ZrTi3N4Cl4 (Cmm2)

This crystal was built from HfTi3N4Cl4 (Cmm2; itself made from TiNCl by substitution) by replacing Hf by Zr.

We optimised the atoms and lattice with plane-wave PBE+D3(BJ) in VASP, keeping the symmetry. We then ran the hybrid HSE03 (VASP) on the result. For comparison we relaxed it with the machine-learned potential PET-OMat-S+D3(BJ).

Computing times, on virtual CPUs of a shared server
Method | k-points | One run
PBE+D3(BJ) (VASP) | 5×5×3 | not given
r2SCAN (Quantum ESPRESSO) | 5×5×3 | 9.5 min on 8 CPUs
HSE03 (VASP) | 3×3×2 | not given
PET-OMat-S+D3(BJ) | n/a | under 1 s on 1 CPU
One run is the wall time to compute the 12-atom cell from scratch, at fixed geometry with those k-points, plus any analysis of its bands, orbitals and charges, which differs between methods.

{"space_group": "Cmm2 (No. 35)", "abc_angstrom": [6.647, 7.953, 7.843], "angles": [90, 90, 90], "sites": [["N", "4e", 0, 0.2464, 0.9586], ["N", "4d", 0.244, 0, 0.0529], ["Cl", "4d", 0.2339, 0, 0.6557], ["Cl", "4e", 0, 0.2561, 0.3341], ["Ti", "4c", 0.25, 0.25, 0.1022], ["Ti", "2a", 0, 0, 0.9107], ["Zr", "2b", 0, 0.5, 0.8825]]}

Zr has 2 Cl at 2.51 and 4 N at 2.10 to 2.16 Å; Ti has 2 Cl at 2.46 to 2.53 and 4 N at 1.97 to 2.03 Å.

Property | Method and value
Band gap (eV) | PBE+D3(BJ) gives 0.82, HSE03 gives 1.61
Formation energy (eV/atom) | PBE+D3(BJ) gives −1.675, PET-OMat-S+D3(BJ) gives −1.775
Volume per atom (Å³) | PBE+D3(BJ) gives 17.28, PET-OMat-S+D3(BJ) gives 17.16
Bulk modulus (GPa) | PET-OMat-S+D3(BJ) gives 48

In PBE+D3(BJ) the gap is direct; the valence edge is mainly N p; the conduction edge is mainly Ti d.

At 0 K, PET-OMat-S+D3(BJ) finds no imaginary vibration in a supercell of 48 atoms.